Relaxed structures from a DFT study of P on O's site in Ga2O3 (C2/m)

They can include metastable forms and reference structures, such as a clean host or a free molecule. Learned potentials proposed many of the starting structures, and made any amorphous part.

A periodic cell (Ga32O47P, charge +4, net moment 1 μB), relaxed in HSE06:
80
Lattice="7.5168 1.5199 -5.6385 -6.1282 7.5993 -0.0024 4.7396 7.5993 5.6432" pbc="T T T"
O 3.457 6.012 -5.299
Ga 5.394 3.002 -4.586
Ga 5.289 6.001 -4.619
O 7.267 2.985 -4.299
O 1.179 7.598 -4.215
Ga 8.204 4.519 -3.97
Ga 2.196 6.116 -3.939
Ga 2.162 9.115 -3.907
O 4.948 1.471 -3.523
O 4.919 4.47 -3.454
O 4.952 7.564 -3.483
O 8.642 7.451 -2.379
O 2.831 6.205 -2.159
O 2.489 12.151 -2.203
O 2.629 3.092 -2.111
O 2.604 9.096 -2.138
Ga 4.757 7.123 -1.77
Ga -0.748 6.05 -1.711
Ga -0.766 9.07 -1.716
Ga 5.385 4.433 -1.649
Ga 5.43 10.579 -1.587
Ga 5.4 13.671 -1.61
O 0.329 4.583 -1.415
O 6.24 6.059 -1.407
O 0.244 7.565 -1.415
O 0.273 10.552 -1.412
O 6.403 12.146 -1.341
Ga 8.188 6.056 -1.128
Ga 2.171 10.652 -1.066
Ga 2.227 4.589 -0.958
Ga 2.065 7.647 -0.97
Ga 2.276 1.561 -0.932
O -2.018 6.038 -0.353
O 10.355 9.099 -0.411
O 3.991 13.787 -0.36
O 4.073 4.603 -0.307
O -2.009 9.117 -0.324
P 7.202 9.224 -0.291
O 4.049 10.668 -0.32
O 4.033 7.645 -0.165
O 1.983 6.103 0.344
O 7.821 7.802 0.269
O 1.975 12.226 0.334
O 2.057 3.048 0.421
O -4.071 7.602 0.391
O 1.953 9.146 0.363
O 7.936 10.492 0.412
Ga 3.87 12.21 1.036
Ga 4.078 15.18 1.046
Ga 3.855 6.074 1.14
Ga -2.219 7.597 1.06
Ga 3.76 9.17 1.054
O 6.039 9.168 1.132
Ga -2.243 10.665 1.13
O -0.357 4.45 1.281
O -0.366 10.737 1.343
O -0.338 7.587 1.409
O 5.815 12.281 1.441
Ga 0.538 5.996 1.511
O 5.75 6.13 1.481
Ga 0.517 9.188 1.525
Ga 0.658 12.213 1.654
Ga 6.799 7.548 1.834
Ga 6.71 10.787 1.889
O 3.699 10.646 2.208
O 3.487 13.73 2.165
O 3.53 4.582 2.27
O -2.495 9.084 2.277
O 3.41 7.634 2.448
O 1.158 9.262 3.255
O 1.222 12.189 3.398
O 1.175 15.229 3.525
Ga 1.714 7.591 3.722
Ga 4.046 10.658 4.017
Ga 4.373 7.603 4.102
O 5.164 9.203 4.199
O -1.007 13.599 4.325
Ga 0.794 10.706 4.489
Ga 0.885 13.652 4.642
O 2.639 10.499 5.247

A periodic cell (Ga32O47P, charge +3), relaxed in HSE06:
80
Lattice="7.5168 1.5199 -5.6385 -6.1282 7.5993 -0.0024 4.7396 7.5993 5.6432" pbc="T T T"
O 3.431 6.052 -5.325
Ga 5.361 6.095 -4.597
Ga 5.416 3.073 -4.533
O 7.292 3.054 -4.238
O 1.13 7.621 -4.206
Ga 2.124 6.102 -3.998
Ga 2.142 9.129 -3.956
O 4.965 1.524 -3.461
O 4.859 7.587 -3.477
O 4.999 4.604 -3.441
O 2.593 3.034 -2.234
O 2.579 6.104 -2.214
O 9.051 7.461 -2.192
O 2.636 9.233 -2.154
O 2.76 12.074 -2.195
Ga 4.312 10.854 -1.97
Ga 5.422 4.644 -1.685
Ga 5.276 7.637 -1.716
Ga -0.728 9.129 -1.703
Ga -0.679 6.103 -1.642
O 0.347 4.62 -1.371
O 6.438 6.17 -1.429
O 0.215 10.677 -1.408
O 0.284 7.639 -1.344
O 6.164 10.883 -1.292
Ga 2.245 1.515 -1.062
Ga 2.224 4.579 -1.067
Ga 8.678 9.095 -1.111
Ga 2.162 7.579 -1.049
Ga 8.274 6.029 -0.908
P 6.458 9.411 -0.866
Ga 1.94 10.585 -0.794
O 4.107 4.59 -0.387
O -2.036 6.077 -0.373
O -2.032 9.078 -0.401
O -1.891 3.103 -0.334
O 4 7.611 -0.338
O 10.367 9.129 -0.337
O 4.088 13.567 -0.306
O 3.839 10.6 -0.225
O 2.048 3.077 0.299
O -4.135 7.554 0.283
O 2.039 6.097 0.37
O 8.282 7.516 0.379
O 1.869 9.058 0.426
O 8.342 10.798 0.401
O 1.912 12.158 0.393
O 6.11 9.225 0.801
Ga -2.205 10.632 0.928
Ga 3.943 6.105 0.978
Ga -2.226 7.539 0.974
Ga 3.714 9.113 1.066
Ga 3.969 12.134 1.105
Ga 3.989 15.171 1.13
O 5.837 6.12 1.314
O 5.888 12.175 1.323
O -0.358 10.602 1.395
O -0.245 4.561 1.467
Ga 0.76 3.049 1.643
Ga 6.921 7.56 1.61
Ga 0.767 6.052 1.7
O -0.354 7.519 1.653
Ga 7.002 10.778 1.654
Ga 0.566 12.152 1.705
Ga 0.572 9.09 1.779
O -2.702 9.094 1.997
O 3.624 4.537 2.122
O 3.693 7.633 2.212
O 3.669 10.617 2.229
O 3.596 13.648 2.233
O 1.357 9.168 3.429
O 1.07 15.188 3.387
O 1.039 12.1 3.46
Ga -2.671 12.635 3.807
Ga 4.196 7.698 3.987
Ga 4.139 10.701 3.991
O 5.131 9.199 4.222
O -1.204 13.647 4.233
Ga 1.045 10.627 4.647
Ga 0.729 13.636 4.598

A periodic cell (Ga32O47P, charge +2, net moment 1 μB), relaxed in HSE06:
80
Lattice="7.5168 1.5199 -5.6385 -6.1282 7.5993 -0.0024 4.7396 7.5993 5.6432" pbc="T T T"
O 3.433 6.058 -5.298
Ga 5.378 3.046 -4.587
Ga 5.31 6.052 -4.613
O 7.26 3.043 -4.286
O 1.125 7.594 -4.256
Ga 8.229 4.566 -3.969
Ga 2.107 6.079 -3.987
Ga 2.104 9.12 -3.962
O 4.979 1.499 -3.475
O 4.922 4.531 -3.453
O 4.906 7.565 -3.439
O 2.592 3.034 -2.208
O 2.559 6.075 -2.206
O 8.696 7.57 -2.224
O 2.519 9.113 -2.182
O 2.579 12.146 -2.201
Ga 5.38 4.473 -1.678
Ga -0.719 6.055 -1.659
Ga 5.275 7.367 -1.683
Ga -0.741 9.078 -1.688
Ga 5.255 10.872 -1.679
O 0.3 4.563 -1.385
O 6.402 5.964 -1.407
O 0.253 10.586 -1.398
O 6.41 12.259 -1.417
O 0.241 7.576 -1.335
Ga 8.698 9.108 -1.159
Ga 2.129 7.583 -1.066
Ga 2.124 10.643 -1.056
Ga 2.237 1.537 -1.009
Ga 2.188 4.573 -1.034
Ga 8.318 6.047 -1.039
P 6.321 9.133 -0.697
O 4.068 4.575 -0.359
O 10.371 9.126 -0.374
O 4.106 13.676 -0.358
O -2.04 6.075 -0.346
O 3.992 7.587 -0.331
O -2.036 9.112 -0.345
O 3.977 10.658 -0.326
O 2.033 3.06 0.349
O 8.243 7.566 0.346
O 8.225 10.643 0.328
O 1.996 6.093 0.366
O -4.093 7.601 0.353
O 1.921 9.107 0.366
O 2.006 12.167 0.364
O 6.043 9.122 0.942
Ga 3.902 6.096 1.049
Ga 3.703 9.128 1.042
Ga -2.228 10.674 1.035
Ga -2.244 7.593 1.056
Ga 3.913 12.155 1.054
Ga 3.991 15.157 1.062
O -0.313 4.542 1.383
O 5.843 6.11 1.36
O -0.34 10.66 1.372
O 5.861 12.145 1.353
O -0.382 7.577 1.536
Ga 0.658 6.063 1.642
Ga 6.975 7.498 1.678
Ga 0.584 9.122 1.652
Ga 6.973 10.746 1.685
Ga 0.668 12.159 1.66
O 3.557 4.605 2.2
O 3.638 7.644 2.212
O -2.604 9.149 2.196
O 3.636 10.613 2.2
O 3.574 13.659 2.208
O 1.162 9.13 3.403
O 1.194 12.161 3.418
O 1.176 15.225 3.433
Ga 4.2 7.641 3.958
Ga 4.055 10.652 3.988
Ga -2.094 12.25 3.966
O 5.119 9.174 4.187
O -1.035 13.702 4.257
Ga 0.805 10.66 4.578
Ga 0.847 13.665 4.603
O 2.717 10.623 5.268

A periodic cell (Ga32O47P, charge +1), relaxed in HSE06:
80
Lattice="7.5168 1.5199 -5.6385 -6.1282 7.5993 -0.0024 4.7396 7.5993 5.6432" pbc="T T T"
O 3.425 6.089 -5.297
Ga 5.351 3.063 -4.573
Ga 5.307 6.064 -4.605
O 7.242 3.044 -4.278
O 1.107 7.596 -4.267
Ga 8.213 4.571 -3.973
Ga 2.091 6.078 -3.996
Ga 2.087 9.12 -3.968
O 4.975 1.503 -3.46
O 4.965 4.56 -3.426
O 4.903 7.57 -3.446
O 2.547 3.017 -2.219
O 2.53 6.069 -2.214
O 8.776 7.542 -2.236
O 2.505 9.109 -2.189
O 2.545 12.148 -2.204
Ga 5.405 4.503 -1.657
Ga 5.285 7.432 -1.676
Ga -0.741 9.085 -1.679
Ga 5.285 10.807 -1.676
Ga -0.71 6.049 -1.64
O 0.299 4.553 -1.37
O 6.404 5.997 -1.387
O 0.253 10.592 -1.379
O 6.417 12.24 -1.427
O 0.241 7.581 -1.325
Ga 8.632 9.129 -1.199
Ga 2.131 7.577 -1.062
Ga 2.132 10.645 -1.054
Ga 2.215 1.529 -1.016
Ga 2.186 4.561 -1.043
Ga 8.324 6.055 -1.027
P 6.431 9.117 -0.803
O 4.06 4.557 -0.368
O -2.049 9.109 -0.351
O 10.306 9.127 -0.376
O 4.117 13.647 -0.354
O -2.045 6.096 -0.346
O 3.97 7.555 -0.335
O 3.973 10.662 -0.338
O 2.024 3.052 0.35
O 1.989 6.078 0.363
O 8.265 7.449 0.414
O -4.103 7.603 0.356
O 1.939 9.105 0.363
O 8.271 10.774 0.393
O 2.003 12.146 0.375
O 6.077 9.118 0.879
Ga 3.89 6.089 1.044
Ga 3.747 9.121 1.007
Ga -2.233 10.667 1.036
Ga 3.918 12.149 1.044
Ga -2.244 7.597 1.067
Ga 3.96 15.149 1.074
O 5.856 12.144 1.343
O -0.312 4.557 1.384
O 5.819 6.096 1.363
O -0.34 10.656 1.367
O -0.362 7.589 1.553
Ga 0.674 6.063 1.663
Ga 6.94 7.501 1.661
Ga 0.618 9.137 1.664
Ga 6.957 10.731 1.66
Ga 0.664 12.16 1.662
O 3.563 4.593 2.195
O 3.66 7.647 2.201
O -2.612 9.152 2.189
O 3.685 10.598 2.187
O 3.615 13.637 2.229
O 1.255 9.188 3.383
O 1.181 12.177 3.42
O 1.139 15.226 3.424
Ga 4.145 7.628 3.968
Ga 4.051 10.644 3.981
Ga -2.098 12.222 3.964
O 5.084 9.152 4.225
O -1.063 13.697 4.26
Ga 0.815 10.668 4.593
Ga 0.828 13.674 4.602
O 2.734 10.671 5.273

A periodic cell (Ga32O47P, net moment 1 μB), relaxed in HSE06:
80
Lattice="7.5168 1.5199 -5.6385 -6.1282 7.5993 -0.0024 4.7396 7.5993 5.6432" pbc="T T T"
O 3.418 6.067 -5.312
Ga 5.344 3.06 -4.567
Ga 5.314 6.055 -4.628
O 7.246 3.045 -4.254
O 1.117 7.59 -4.252
Ga 8.23 4.569 -3.967
Ga 2.104 6.065 -3.989
Ga 2.1 9.117 -3.966
O 4.844 7.541 -3.498
O 4.991 1.504 -3.45
O 4.967 4.559 -3.427
O 2.572 3.039 -2.223
O 2.547 6.075 -2.204
O 8.834 7.524 -2.226
O 2.53 9.109 -2.184
O 2.558 12.149 -2.191
Ga 5.415 4.482 -1.66
Ga 5.241 7.388 -1.721
Ga -0.723 9.08 -1.673
Ga 5.237 10.852 -1.726
Ga -0.701 6.056 -1.646
O 0.294 4.553 -1.373
O 6.398 5.986 -1.394
O 0.273 10.582 -1.368
O 6.397 12.255 -1.431
O 0.265 7.579 -1.334
P 6.451 9.12 -1.217
Ga 2.217 1.53 -1.056
Ga 2.19 4.553 -1.055
Ga 8.646 9.123 -1.136
Ga 8.314 6.069 -1.017
Ga 2.153 7.588 -1.03
Ga 2.156 10.636 -1.024
O 4.077 4.549 -0.367
O -2.035 6.089 -0.356
O -2.042 9.107 -0.365
O 3.994 7.534 -0.334
O 10.334 9.126 -0.348
O 3.997 10.693 -0.337
O 4.112 13.665 -0.344
O 2.017 3.062 0.334
O -4.105 7.602 0.341
O 1.991 6.065 0.366
O 8.243 7.513 0.405
O 2.007 9.108 0.374
O 8.247 10.718 0.391
O 2 12.167 0.373
Ga 3.902 9.125 1.04
Ga -2.217 10.664 1.007
Ga 3.893 6.088 1.051
Ga -2.241 7.598 1.06
Ga 3.922 12.156 1.052
Ga 3.956 15.156 1.078
O 5.859 9.116 1.325
O -0.304 4.56 1.401
O 5.816 6.093 1.374
O -0.315 10.638 1.378
O 5.852 12.147 1.36
O -0.332 7.6 1.482
Ga 6.859 7.584 1.639
Ga 6.868 10.645 1.639
Ga 0.689 6.068 1.686
Ga 0.684 9.133 1.68
Ga 0.667 12.168 1.67
O -2.677 9.177 2.134
O 3.57 4.577 2.187
O 3.585 7.62 2.213
O 3.604 10.636 2.198
O 3.607 13.651 2.228
O 1.313 9.199 3.403
O 1.179 12.168 3.429
O 1.163 15.206 3.422
Ga 4.137 7.635 3.954
Ga 4.034 10.649 3.971
Ga -2.111 12.242 3.963
O 5.066 9.16 4.25
O -1.067 13.707 4.258
Ga 0.793 10.65 4.599
Ga 0.831 13.68 4.585
O 2.732 10.661 5.29

A periodic cell (Ga32O47P, charge -1), relaxed in HSE06:
80
Lattice="7.5168 1.5199 -5.6385 -6.1282 7.5993 -0.0024 4.7396 7.5993 5.6432" pbc="T T T"
O 3.418 6.118 -5.297
Ga 5.306 3.072 -4.575
Ga 5.31 6.073 -4.607
O 1.088 7.587 -4.29
O 7.212 3.033 -4.243
Ga 8.213 4.554 -3.984
Ga 2.067 6.05 -4.015
Ga 2.075 9.107 -3.996
O 4.978 1.507 -3.46
O 4.929 7.575 -3.461
O 5.011 4.585 -3.415
O 8.843 7.48 -2.287
O 2.569 3.039 -2.236
O 2.524 6.067 -2.239
O 2.525 9.1 -2.221
O 2.534 12.144 -2.209
Ga 5.435 4.511 -1.652
Ga 5.378 7.512 -1.68
Ga -0.722 9.087 -1.685
Ga 5.375 10.746 -1.695
Ga -0.689 6.051 -1.646
O 0.303 4.541 -1.377
O 6.421 6.006 -1.389
O 0.275 7.585 -1.36
Ga 8.648 9.128 -1.36
O 0.277 10.588 -1.371
O 6.423 12.256 -1.445
Ga 2.208 1.529 -1.087
Ga 2.203 4.541 -1.085
Ga 2.18 7.581 -1.068
Ga 2.179 10.627 -1.056
Ga 8.316 6.061 -1.01
P 6.538 9.135 -0.836
O 4.077 4.544 -0.379
O -2.021 6.095 -0.353
O 4.005 7.536 -0.352
O -2.04 9.11 -0.373
O 10.257 9.127 -0.398
O 4.009 10.679 -0.361
O 4.111 13.652 -0.367
O 2.025 3.047 0.341
O 2 6.056 0.325
O 2.017 9.107 0.339
O -4.096 7.601 0.353
O 1.998 12.137 0.366
O 8.236 7.375 0.477
O 8.249 10.866 0.459
Ga 3.886 6.087 1.032
Ga -2.222 10.655 1.013
Ga 3.909 12.142 1.034
Ga -2.222 7.603 1.062
Ga 3.893 9.119 1.055
Ga 3.915 15.152 1.068
O 5.824 12.13 1.342
O -0.298 4.554 1.364
O 5.79 6.092 1.38
O -0.295 7.607 1.435
O -0.315 10.66 1.352
Ga 0.692 6.058 1.632
Ga 6.809 7.611 1.627
Ga 0.687 9.158 1.624
Ga 6.809 10.594 1.6
Ga 0.672 12.186 1.668
O 5.705 9.097 1.763
O 3.567 4.572 2.172
O 3.501 7.594 2.222
O -2.603 9.158 2.162
O 3.55 10.647 2.202
O 3.643 13.632 2.23
O 1.328 9.25 3.342
O 1.17 12.187 3.431
O 1.173 15.195 3.43
Ga 4.12 7.636 3.947
Ga -2.112 12.222 3.946
Ga 4.033 10.641 3.962
O -1.081 13.706 4.248
O 5.024 9.15 4.372
Ga 0.801 10.666 4.613
Ga 0.83 13.693 4.589
O 2.727 10.693 5.278

A periodic cell (Ga32O47P, net moment 1 μB), relaxed in HSE06:
80
Lattice="7.5168 1.5199 -5.6385 -6.1282 7.5993 -0.0024 4.7396 7.5993 5.6432" pbc="T T T"
O 3.417 6.08 -5.302
Ga 5.332 3.061 -4.568
Ga 5.31 6.057 -4.619
O 7.235 3.042 -4.258
O 1.105 7.592 -4.259
Ga 8.221 4.565 -3.967
Ga 2.091 6.067 -3.991
Ga 2.089 9.116 -3.968
O 4.981 1.504 -3.451
O 4.864 7.548 -3.485
O 4.971 4.561 -3.422
O 2.57 3.039 -2.217
O 2.54 6.074 -2.209
O 8.832 7.517 -2.238
O 2.526 9.107 -2.189
O 2.548 12.147 -2.192
Ga 5.416 4.484 -1.655
Ga 5.262 7.401 -1.708
Ga -0.727 9.079 -1.674
Ga 5.26 10.839 -1.713
Ga -0.701 6.055 -1.643
O 0.295 4.552 -1.369
O 6.402 5.984 -1.389
O 0.271 10.581 -1.368
O 6.404 12.257 -1.429
O 0.264 7.58 -1.337
Ga 8.663 9.126 -1.194
Ga 2.191 4.554 -1.053
P 6.462 9.12 -1.145
Ga 2.217 1.531 -1.048
Ga 8.314 6.065 -1.011
Ga 2.155 7.586 -1.037
Ga 2.157 10.634 -1.029
O 4.074 4.548 -0.365
O -2.035 6.09 -0.351
O -2.042 9.108 -0.362
O 10.321 9.129 -0.359
O 3.992 7.533 -0.336
O 3.996 10.69 -0.34
O 4.111 13.661 -0.347
O 2.017 3.058 0.342
O -4.105 7.604 0.35
O 1.992 6.065 0.361
O 8.239 7.482 0.418
O 2.008 9.106 0.37
O 8.243 10.749 0.403
O 1.999 12.157 0.377
Ga 3.894 9.123 1.044
Ga -2.22 10.665 1.015
Ga 3.894 6.088 1.051
Ga -2.239 7.599 1.065
Ga 3.919 12.152 1.051
Ga 3.942 15.153 1.079
O 5.86 9.116 1.335
O -0.307 4.557 1.395
O 5.813 6.092 1.379
O -0.318 10.643 1.374
O 5.846 12.146 1.359
O -0.329 7.599 1.478
Ga 6.859 7.58 1.648
Ga 6.868 10.649 1.646
Ga 0.685 6.064 1.673
Ga 0.678 9.137 1.666
Ga 0.667 12.168 1.674
O -2.657 9.172 2.147
O 3.568 4.579 2.189
O 3.584 7.619 2.217
O 3.606 10.633 2.2
O 3.609 13.645 2.232
O 1.311 9.208 3.388
O 1.179 12.171 3.433
O 1.16 15.207 3.431
Ga 4.141 7.635 3.958
Ga 4.035 10.649 3.974
Ga -2.111 12.239 3.964
O 5.066 9.16 4.257
O -1.067 13.705 4.262
Ga 0.796 10.654 4.606
Ga 0.832 13.68 4.593
O 2.73 10.667 5.288

A periodic cell (Ga32O47P, charge +5), relaxed in DD-RSH-CAM:
80
Lattice="7.5168 1.5199 -5.6385 -6.1282 7.5993 -0.0024 4.7396 7.5993 5.6432" pbc="T T T"
O 3.466 5.988 -5.295
Ga 5.457 2.996 -4.59
Ga 5.294 5.99 -4.62
O 7.308 2.98 -4.298
O 1.221 7.613 -4.224
Ga 8.222 4.52 -3.98
Ga 2.215 6.131 -3.934
Ga 2.201 9.121 -3.887
O 4.986 1.469 -3.552
O 4.949 4.451 -3.471
O 4.955 7.547 -3.488
O 8.586 7.514 -2.365
O 2.493 12.138 -2.209
O 2.632 3.112 -2.083
O 2.822 6.204 -2.147
O 2.587 9.102 -2.11
Ga 4.757 7.098 -1.777
Ga 5.391 4.423 -1.665
Ga -0.738 6.054 -1.717
Ga -0.754 9.065 -1.73
Ga 5.341 10.679 -1.633
Ga 5.406 13.702 -1.616
O 0.328 4.586 -1.417
O 6.247 6.042 -1.425
O 0.252 7.564 -1.439
O 0.269 10.548 -1.411
O 6.374 12.16 -1.338
Ga 8.195 6.043 -1.18
Ga 2.146 10.651 -1.05
Ga 2.061 7.644 -0.958
Ga 2.291 1.571 -0.92
Ga 2.228 4.603 -0.933
O -2.024 6.016 -0.375
O 10.386 9.098 -0.436
O 3.971 13.825 -0.381
O 4.089 4.607 -0.315
O -2.007 9.114 -0.348
O 4.044 10.665 -0.319
O 4.048 7.644 -0.165
P 6.911 9.28 -0.105
O 7.695 7.951 0.178
O 1.986 12.222 0.331
O 2.083 3.057 0.431
O 1.998 6.107 0.361
O -4.054 7.6 0.394
O 1.941 9.13 0.397
O 7.811 10.469 0.392
Ga -2.216 7.573 1.031
Ga 3.851 12.216 1.049
Ga 4.144 15.183 1.041
Ga 3.901 6.062 1.104
Ga 3.726 9.175 1.062
Ga -2.22 10.673 1.104
O 5.963 9.196 1.235
O -0.348 4.44 1.279
O -0.35 7.559 1.335
O -0.353 10.709 1.351
O 5.803 12.314 1.449
Ga 0.532 5.99 1.505
O 5.802 6.121 1.454
Ga 0.488 9.147 1.551
Ga 0.665 12.179 1.65
Ga 6.856 7.508 1.837
Ga 6.7 10.859 1.952
O -2.466 9.076 2.244
O 3.685 10.651 2.215
O 3.496 13.751 2.151
O 3.578 4.599 2.258
O 3.482 7.644 2.467
O 1.025 9.119 3.328
O 1.187 12.144 3.401
O 1.137 15.222 3.534
Ga 1.899 7.561 3.621
Ga 4.046 10.667 4.023
Ga 4.457 7.624 4.151
O 5.183 9.237 4.227
O -0.986 13.6 4.33
Ga 0.777 10.669 4.495
Ga 0.894 13.617 4.644
O 2.624 10.458 5.234

A periodic cell (Ga32O47P, charge +4, net moment 1 μB), relaxed in DD-RSH-CAM:
80
Lattice="7.5168 1.5199 -5.6385 -6.1282 7.5993 -0.0024 4.7396 7.5993 5.6432" pbc="T T T"
O 3.464 6.012 -5.296
Ga 5.409 3.003 -4.589
Ga 5.296 6.003 -4.628
O 7.275 2.99 -4.296
O 1.195 7.598 -4.224
Ga 8.202 4.525 -3.973
Ga 2.199 6.116 -3.942
Ga 2.16 9.118 -3.909
O 4.998 1.47 -3.522
O 4.955 4.472 -3.46
O 4.968 7.556 -3.485
O 8.627 7.461 -2.376
O 2.818 6.21 -2.161
O 2.45 12.15 -2.201
O 2.585 3.093 -2.101
O 2.564 9.099 -2.136
Ga 4.756 7.115 -1.774
Ga 5.388 4.434 -1.651
Ga -0.741 6.051 -1.707
Ga -0.755 9.07 -1.711
Ga 5.426 10.602 -1.587
Ga 5.406 13.675 -1.613
O 0.321 4.581 -1.409
O 6.234 6.058 -1.402
O 0.244 7.564 -1.41
O 0.265 10.556 -1.398
O 6.406 12.153 -1.336
Ga 8.192 6.054 -1.132
Ga 2.16 10.652 -1.063
Ga 2.221 4.589 -0.951
Ga 2.065 7.644 -0.97
Ga 2.265 1.561 -0.926
O -2.028 6.036 -0.369
O 10.357 9.102 -0.416
O 3.992 13.792 -0.365
O 4.066 4.599 -0.32
O -2.019 9.113 -0.338
P 7.208 9.224 -0.252
O 4.036 10.669 -0.329
O 4.015 7.646 -0.178
O 1.986 6.097 0.349
O 7.823 7.811 0.292
O 1.979 12.233 0.344
O 2.064 3.045 0.433
O -4.061 7.604 0.404
O 1.947 9.144 0.367
O 7.939 10.481 0.44
Ga 3.741 9.171 1.042
Ga 3.877 12.21 1.031
Ga 4.098 15.176 1.047
Ga 3.854 6.07 1.13
Ga -2.214 7.591 1.057
O 6.058 9.166 1.129
Ga -2.237 10.665 1.125
O -0.352 4.454 1.278
O -0.363 10.731 1.334
O -0.331 7.583 1.389
O 5.824 12.282 1.438
Ga 0.542 5.995 1.514
O 5.749 6.127 1.469
Ga 0.512 9.186 1.529
Ga 0.646 12.208 1.647
Ga 6.786 7.54 1.835
Ga 6.7 10.789 1.892
O 3.739 10.64 2.2
O 3.529 13.726 2.163
O 3.562 4.583 2.264
O -2.459 9.083 2.268
O 3.422 7.635 2.441
O 1.143 9.253 3.257
O 1.184 12.195 3.394
O 1.124 15.228 3.533
Ga 1.712 7.591 3.736
Ga 4.054 10.654 4.014
Ga 4.361 7.603 4.095
O 5.15 9.198 4.228
O -1.015 13.605 4.328
Ga 0.797 10.713 4.48
Ga 0.874 13.65 4.645
O 2.636 10.5 5.235

A periodic cell (Ga32O47P, charge +3), relaxed in DD-RSH-CAM:
80
Lattice="7.5168 1.5199 -5.6385 -6.1282 7.5993 -0.0024 4.7396 7.5993 5.6432" pbc="T T T"
O 3.449 6.068 -5.311
Ga 5.379 6.1 -4.595
Ga 5.426 3.076 -4.532
O 7.299 3.057 -4.234
O 1.132 7.622 -4.229
Ga 2.12 6.106 -4.008
Ga 2.132 9.13 -3.956
O 5.008 1.527 -3.46
O 4.915 7.583 -3.472
O 5.049 4.604 -3.444
O 2.548 3.035 -2.243
O 2.544 6.104 -2.223
O 9.034 7.465 -2.191
O 2.606 9.227 -2.151
O 2.752 12.052 -2.195
Ga 4.298 10.839 -1.972
Ga 5.429 4.627 -1.683
Ga 5.286 7.599 -1.703
Ga -0.723 9.123 -1.695
Ga -0.675 6.098 -1.635
O 0.351 4.625 -1.361
O 6.445 6.143 -1.416
O 0.282 7.636 -1.352
O 0.209 10.667 -1.39
O 6.115 10.818 -1.286
Ga 2.244 1.517 -1.062
Ga 2.224 4.582 -1.072
Ga 2.157 7.576 -1.055
Ga 8.691 9.112 -1.131
Ga 8.274 6.026 -0.878
P 6.462 9.382 -0.842
Ga 1.937 10.586 -0.787
O 4.098 4.593 -0.405
O -2.037 6.083 -0.378
O -2.043 9.082 -0.416
O 10.362 9.14 -0.354
O -1.88 3.122 -0.35
O 3.987 7.608 -0.346
O 4.067 13.557 -0.324
O 3.813 10.593 -0.224
O 2.056 3.08 0.301
O -4.127 7.543 0.301
O 2.044 6.106 0.37
O 8.292 7.496 0.409
O 1.859 9.067 0.441
O 8.361 10.83 0.408
O 1.905 12.152 0.409
O 6.155 9.219 0.799
Ga -2.217 10.638 0.923
Ga 3.941 6.112 0.966
Ga -2.228 7.538 0.974
Ga 3.679 9.119 1.067
Ga 3.984 12.133 1.099
Ga 3.989 15.172 1.138
O 5.832 6.122 1.314
O 5.898 12.179 1.301
O -0.375 10.611 1.396
O -0.227 4.562 1.466
Ga 0.767 3.047 1.645
O -0.343 7.522 1.614
Ga 6.919 7.551 1.618
Ga 7.007 10.785 1.636
Ga 0.768 6.056 1.692
Ga 0.552 12.153 1.705
Ga 0.548 9.099 1.775
O -2.696 9.097 1.99
O 3.618 4.554 2.106
O 3.721 7.645 2.208
O 3.721 10.618 2.232
O 3.644 13.644 2.232
O 1.317 9.188 3.424
O 1.034 15.188 3.396
O 1.002 12.11 3.464
Ga -2.7 12.654 3.794
Ga 4.203 7.702 3.984
Ga 4.168 10.703 3.994
O -1.225 13.648 4.229
O 5.127 9.195 4.265
Ga 0.716 13.638 4.611
Ga 1.078 10.647 4.652

A periodic cell (Ga32O47P, charge +2, net moment 1 μB), relaxed in DD-RSH-CAM:
80
Lattice="7.5168 1.5199 -5.6385 -6.1282 7.5993 -0.0024 4.7396 7.5993 5.6432" pbc="T T T"
O 3.439 6.057 -5.286
Ga 5.385 3.046 -4.593
Ga 5.315 6.05 -4.618
O 7.265 3.042 -4.284
O 1.132 7.591 -4.274
Ga 8.224 4.566 -3.974
Ga 2.101 6.078 -3.988
Ga 2.097 9.117 -3.964
O 5.021 1.499 -3.476
O 4.967 4.528 -3.454
O 4.95 7.564 -3.442
O 2.552 3.033 -2.207
O 2.522 6.074 -2.204
O 8.647 7.58 -2.218
O 2.478 9.111 -2.178
O 2.539 12.147 -2.201
Ga 5.389 4.474 -1.676
Ga -0.713 6.051 -1.655
Ga 5.269 7.352 -1.682
Ga -0.732 9.078 -1.685
Ga 5.251 10.889 -1.676
O 0.296 4.56 -1.373
O 6.397 5.962 -1.392
O 0.247 10.587 -1.38
O 6.405 12.265 -1.401
O 0.238 7.573 -1.342
Ga 8.7 9.111 -1.153
Ga 2.12 7.579 -1.061
Ga 2.118 10.646 -1.056
Ga 2.233 1.537 -1.005
Ga 2.185 4.572 -1.029
Ga 8.317 6.046 -1.033
P 6.302 9.131 -0.688
O 4.063 4.571 -0.371
O -2.049 6.071 -0.36
O -2.045 9.114 -0.36
O 10.369 9.129 -0.391
O 4.102 13.679 -0.369
O 3.978 7.582 -0.34
O 3.964 10.66 -0.333
O 8.24 10.649 0.343
O 2.043 3.06 0.36
O 2.001 6.089 0.377
O -4.084 7.599 0.368
O 8.256 7.562 0.361
O 1.918 9.11 0.378
O 2.011 12.17 0.376
O 6.061 9.122 0.935
Ga 3.905 6.095 1.042
Ga 3.682 9.128 1.042
Ga -2.225 10.679 1.032
Ga 3.917 12.155 1.048
Ga -2.24 7.593 1.051
Ga 3.996 15.154 1.062
O 5.867 12.143 1.345
O -0.308 4.541 1.372
O 5.847 6.11 1.352
O -0.338 10.663 1.365
O -0.37 7.577 1.48
Ga 0.651 6.062 1.64
Ga 6.976 7.491 1.675
Ga 0.57 9.124 1.653
Ga 6.976 10.751 1.681
Ga 0.662 12.16 1.658
O 3.595 4.612 2.199
O 3.679 7.648 2.206
O -2.559 9.152 2.196
O 3.676 10.609 2.196
O 3.618 13.655 2.207
O 1.113 9.124 3.409
O 1.155 12.162 3.42
O 1.137 15.226 3.433
Ga 4.209 7.642 3.958
Ga 4.064 10.65 3.988
Ga -2.086 12.254 3.969
O 5.111 9.173 4.223
O -1.037 13.705 4.264
Ga 0.805 10.663 4.584
Ga 0.842 13.664 4.607
O 2.714 10.627 5.255
